Relaxed structures: ZrSnS2Se2

A uniaxial stress strained a sheet of ZrSnS2Se2 along a shortest lattice vector. Positive strain is tensile. The atoms and the rest of the lattice relaxed, so that the only stress is the imposed one.

A sheet of ZrSnS2Se2, relaxed in PBEsol (VASP):
6
Lattice="3.6759 0 0 0 6.526 0 0 0 16.1878" pbc="T T F"
Se 0 4.298 6.489
S 1.838 1.039 6.609
Zr 0 0.052 7.984
Sn 1.838 3.296 8.16
S 0 2.132 9.526
Se 1.838 5.498 9.69

A sheet of ZrSnS2Se2, -2% uniaxial strain along a shortest lattice vector, relaxed in PBEsol (VASP):
6
Lattice="3.6025 0 0 0 6.5587 0 0 0 16.1878" pbc="T T F"
Se 0 4.311 6.489
S 1.801 1.062 6.585
Zr 0 0.045 7.958
Sn 1.801 3.323 8.189
S 0 2.122 9.536
Se 1.801 5.533 9.7

A sheet of ZrSnS2Se2, -1% uniaxial strain along a shortest lattice vector, relaxed in PBEsol (VASP):
6
Lattice="3.6393 0 0 0 6.5422 0 0 0 16.1878" pbc="T T F"
Se 0 4.304 6.489
S 1.82 1.051 6.597
Zr 0 0.048 7.971
Sn 1.82 3.309 8.175
S 0 2.128 9.531
Se 1.82 5.516 9.695

A sheet of ZrSnS2Se2, +1% uniaxial strain along a shortest lattice vector, relaxed in PBEsol (VASP):
6
Lattice="3.7128 0 0 0 6.5087 0 0 0 16.1878" pbc="T T F"
Se 0 4.292 6.488
S 1.856 1.028 6.621
Zr 0 0.055 8
Sn 1.856 3.282 8.143
S 0 2.137 9.521
Se 1.856 5.478 9.685

A sheet of ZrSnS2Se2, +2% uniaxial strain along a shortest lattice vector, relaxed in PBEsol (VASP):
6
Lattice="3.7496 0 0 0 6.4906 0 0 0 16.1878" pbc="T T F"
Se 0 4.297 6.481
S 1.875 1.01 6.64
Zr 0 0.061 8.037
Sn 1.875 3.262 8.106
S 0 2.152 9.512
Se 1.875 5.444 9.683

A sheet of ZrSnS2Se2, +2% uniaxial strain along a shortest lattice vector, other dimensions held, relaxed in PBEsol (VASP):
6
Lattice="3.7496 0 0 0 6.5261 0 0 0 16.1878" pbc="T T F"
Se 0 4.318 6.488
S 1.875 1.018 6.641
Zr 0 0.063 8.029
Sn 1.875 3.283 8.114
S 0 2.159 9.508
Se 1.875 5.475 9.677
